Relaxed structures: InAl3N3As

In InAl3N3As, every As atom was replaced by P or Sb. Each began in the structure of InAl3N3As, and the atoms and the lattice relaxed within its symmetry.

InAl3N3As (Pm), relaxed in LDA (VASP):
{"group": "Pm", "cell": {"a": 5.373, "b": 3.35, "c": 6.125, "beta": 90.7}, "sites": [["Al", "1a", 0.9745, 0, 0.7193], ["Al", "1b", 0.4862, 0.5, 0.8326], ["Al", "1b", 0.9752, 0.5, 0.109], ["As", "1a", 0.1059, 0, 0.3503], ["In", "1a", 0.571, 0, 0.3341], ["N", "1a", 0.6186, 0, 0.7078], ["N", "1b", 0.1178, 0.5, 0.832], ["N", "1b", 0.6309, 0.5, 0.1149]]}

InAl3N3P (Pm), relaxed in r2SCAN (our DFT code):
{"group": "Pm", "cell": {"a": 5.356, "b": 3.364, "c": 6.059, "beta": 90.45}, "sites": [["Al", "1a", 0.98, 0, 0.7122], ["Al", "1b", 0.489, 0.5, 0.8339], ["Al", "1b", 0.9797, 0.5, 0.1172], ["In", "1a", 0.5584, 0, 0.3347], ["N", "1a", 0.6208, 0, 0.7057], ["N", "1b", 0.1193, 0.5, 0.8327], ["N", "1b", 0.6329, 0.5, 0.1184], ["P", "1a", 0.1, 0, 0.3452]]}

InAl3N3P (Pm), relaxed in PBEsol (our DFT code):
{"group": "Pm", "cell": {"a": 5.359, "b": 3.361, "c": 6.052, "beta": 90.52}, "sites": [["Al", "1a", 0.9794, 0, 0.7131], ["Al", "1b", 0.4882, 0.5, 0.8328], ["Al", "1b", 0.9802, 0.5, 0.1172], ["In", "1a", 0.5589, 0, 0.3347], ["N", "1a", 0.62, 0, 0.7051], ["N", "1b", 0.1196, 0.5, 0.8319], ["N", "1b", 0.6323, 0.5, 0.1188], ["P", "1a", 0.1012, 0, 0.3464]]}

InAl3N3P (Pm), relaxed in rMS-RPBEl (VASP):
{"group": "Pm", "cell": {"a": 5.398, "b": 3.389, "c": 6.093, "beta": 90.47}, "sites": [["Al", "1a", 0.9793, 0, 0.713], ["Al", "1b", 0.4888, 0.5, 0.833], ["Al", "1b", 0.9802, 0.5, 0.1181], ["In", "1a", 0.5579, 0, 0.3336], ["N", "1a", 0.6203, 0, 0.706], ["N", "1b", 0.1199, 0.5, 0.8329], ["N", "1b", 0.6335, 0.5, 0.1175], ["P", "1a", 0.1002, 0, 0.3459]]}

InAl3N3P (Pm), relaxed in HSE06 (our DFT code):
{"group": "Pm", "cell": {"a": 5.355, "b": 3.36, "c": 6.042, "beta": 90.51}, "sites": [["Al", "1a", 0.9796, 0, 0.7126], ["Al", "1b", 0.4893, 0.5, 0.8339], ["Al", "1b", 0.9794, 0.5, 0.1171], ["In", "1a", 0.5581, 0, 0.3342], ["N", "1a", 0.6207, 0, 0.7045], ["N", "1b", 0.1194, 0.5, 0.8327], ["N", "1b", 0.6328, 0.5, 0.1197], ["P", "1a", 0.1008, 0, 0.3453]]}

InAl3N3Sb (Pm), relaxed in r2SCAN (our DFT code):
{"group": "Pm", "cell": {"a": 5.259, "b": 3.288, "c": 7.465, "beta": 91.29}, "sites": [["Al", "1a", 0.9699, 0, 0.7547], ["Al", "1b", 0.5018, 0.5, 0.8381], ["Al", "1b", 0.9803, 0.5, 0.0813], ["In", "1a", 0.564, 0, 0.2564], ["N", "1a", 0.6254, 0, 0.7546], ["N", "1b", 0.1235, 0.5, 0.8516], ["N", "1b", 0.6318, 0.5, 0.0784], ["Sb", "1a", 0.0832, 0, 0.3849]]}

InAl3N3Sb (Pm), relaxed in PBEsol (our DFT code):
{"group": "Pm", "cell": {"a": 5.232, "b": 3.272, "c": 7.507, "beta": 91.44}, "sites": [["Al", "1a", 0.9713, 0, 0.7555], ["Al", "1b", 0.5015, 0.5, 0.8375], ["Al", "1b", 0.9833, 0.5, 0.0809], ["In", "1a", 0.5622, 0, 0.2555], ["N", "1a", 0.6244, 0, 0.7525], ["N", "1b", 0.1247, 0.5, 0.8511], ["N", "1b", 0.6308, 0.5, 0.0778], ["Sb", "1a", 0.0818, 0, 0.3892]]}

InAl3N3Sb (Pm), relaxed in LDA (VASP):
{"group": "Pm", "cell": {"a": 5.195, "b": 3.253, "c": 7.44, "beta": 91.68}, "sites": [["Al", "1a", 0.9708, 0, 0.7541], ["Al", "1b", 0.4998, 0.5, 0.8372], ["Al", "1b", 0.9835, 0.5, 0.0808], ["In", "1a", 0.5644, 0, 0.2567], ["N", "1a", 0.623, 0, 0.7524], ["N", "1b", 0.1235, 0.5, 0.8506], ["N", "1b", 0.6303, 0.5, 0.0783], ["Sb", "1a", 0.0848, 0, 0.3898]]}

InAl3N3Sb (Pm), relaxed in r2SCAN+SOC (our DFT code):
{"group": "Pm", "cell": {"a": 5.257, "b": 3.288, "c": 7.466, "beta": 91.28}, "sites": [["Al", "1a", 0.9701, 0, 0.7546], ["Al", "1b", 0.5019, 0.5, 0.8382], ["Al", "1b", 0.9803, 0.5, 0.0812], ["In", "1a", 0.5639, 0, 0.2563], ["N", "1a", 0.6255, 0, 0.7547], ["N", "1b", 0.1236, 0.5, 0.8515], ["N", "1b", 0.6318, 0.5, 0.0785], ["Sb", "1a", 0.083, 0, 0.3849]]}

InAl3N3Sb (Pm), relaxed in rMS-RPBEl (VASP):
{"group": "Pm", "cell": {"a": 5.227, "b": 3.237, "c": 7.889, "beta": 90.14}, "sites": [["Al", "1a", 0.984, 0, 0.2436], ["Al", "1b", 0.51, 0.5, 0.1568], ["Al", "1b", 0.9802, 0.5, 0.9315], ["In", "1a", 0.549, 0, 0.7484], ["N", "1a", 0.6369, 0, 0.2402], ["N", "1b", 0.1334, 0.5, 0.1503], ["N", "1b", 0.6271, 0.5, 0.9248], ["Sb", "1a", 0.0594, 0, 0.6046]]}

InAl3N3Sb (Pm), relaxed in HSE06 (our DFT code):
{"group": "Pm", "cell": {"a": 5.235, "b": 3.28, "c": 7.496, "beta": 91.21}, "sites": [["Al", "1a", 0.971, 0, 0.7561], ["Al", "1b", 0.5034, 0.5, 0.8384], ["Al", "1b", 0.981, 0.5, 0.0814], ["In", "1a", 0.5617, 0, 0.2533], ["N", "1a", 0.626, 0, 0.7546], ["N", "1b", 0.1241, 0.5, 0.8526], ["N", "1b", 0.6314, 0.5, 0.078], ["Sb", "1a", 0.0814, 0, 0.3856]]}

InAl3N3Sb (Pm), held on the lattice of InAl3N3As, relaxed in r2SCAN (our DFT code):
{"group": "Pm", "cell": {"a": 5.395, "b": 3.391, "c": 6.149, "beta": 90.61}, "sites": [["Al", "1a", 0.9631, 0, 0.7326], ["Al", "1b", 0.4795, 0.5, 0.8337], ["Al", "1b", 0.9609, 0.5, 0.0903], ["In", "1a", 0.6021, 0, 0.3354], ["N", "1a", 0.6136, 0, 0.719], ["N", "1b", 0.113, 0.5, 0.8253], ["N", "1b", 0.6249, 0.5, 0.1108], ["Sb", "1a", 0.1229, 0, 0.3527]]}

InAl3N3Sb (Pm), held on the lattice of InAl3N3As, relaxed in PBEsol (our DFT code):
{"group": "Pm", "cell": {"a": 5.408, "b": 3.371, "c": 6.166, "beta": 90.7}, "sites": [["Al", "1a", 0.9615, 0, 0.734], ["Al", "1b", 0.4783, 0.5, 0.8328], ["Al", "1b", 0.9598, 0.5, 0.0885], ["In", "1a", 0.6051, 0, 0.3364], ["N", "1a", 0.6126, 0, 0.7186], ["N", "1b", 0.1138, 0.5, 0.8238], ["N", "1b", 0.6233, 0.5, 0.1109], ["Sb", "1a", 0.1257, 0, 0.3551]]}

InAl3N3Sb (Pm), held on the lattice of InAl3N3As, relaxed in r2SCAN+SOC (our DFT code):
{"group": "Pm", "cell": {"a": 5.395, "b": 3.391, "c": 6.148, "beta": 90.61}, "sites": [["Al", "1a", 0.9632, 0, 0.7325], ["Al", "1b", 0.4795, 0.5, 0.8337], ["Al", "1b", 0.9609, 0.5, 0.0904], ["In", "1a", 0.602, 0, 0.3355], ["N", "1a", 0.6136, 0, 0.719], ["N", "1b", 0.1131, 0.5, 0.8253], ["N", "1b", 0.6248, 0.5, 0.1109], ["Sb", "1a", 0.1229, 0, 0.3526]]}

InAl3N3Sb (Pm), held on the lattice of InAl3N3As, relaxed in rMS-RPBEl (VASP):
{"group": "Pm", "cell": {"a": 5.435, "b": 3.408, "c": 6.208, "beta": 90.6}, "sites": [["Al", "1a", 0.9609, 0, 0.734], ["Al", "1b", 0.4782, 0.5, 0.8329], ["Al", "1b", 0.9595, 0.5, 0.089], ["In", "1a", 0.6062, 0, 0.3358], ["N", "1a", 0.612, 0, 0.7201], ["N", "1b", 0.1132, 0.5, 0.8244], ["N", "1b", 0.6234, 0.5, 0.1097], ["Sb", "1a", 0.1267, 0, 0.3542]]}

InAl3N3Sb (Pm), held on the lattice of InAl3N3As, relaxed in HSE06 (our DFT code):
{"group": "Pm", "cell": {"a": 5.394, "b": 3.391, "c": 6.128, "beta": 90.71}, "sites": [["Al", "1a", 0.9628, 0, 0.733], ["Al", "1b", 0.4796, 0.5, 0.8336], ["Al", "1b", 0.9602, 0.5, 0.0901], ["In", "1a", 0.6023, 0, 0.335], ["N", "1a", 0.6137, 0, 0.7179], ["N", "1b", 0.113, 0.5, 0.8252], ["N", "1b", 0.6247, 0.5, 0.1122], ["Sb", "1a", 0.1237, 0, 0.3529]]}
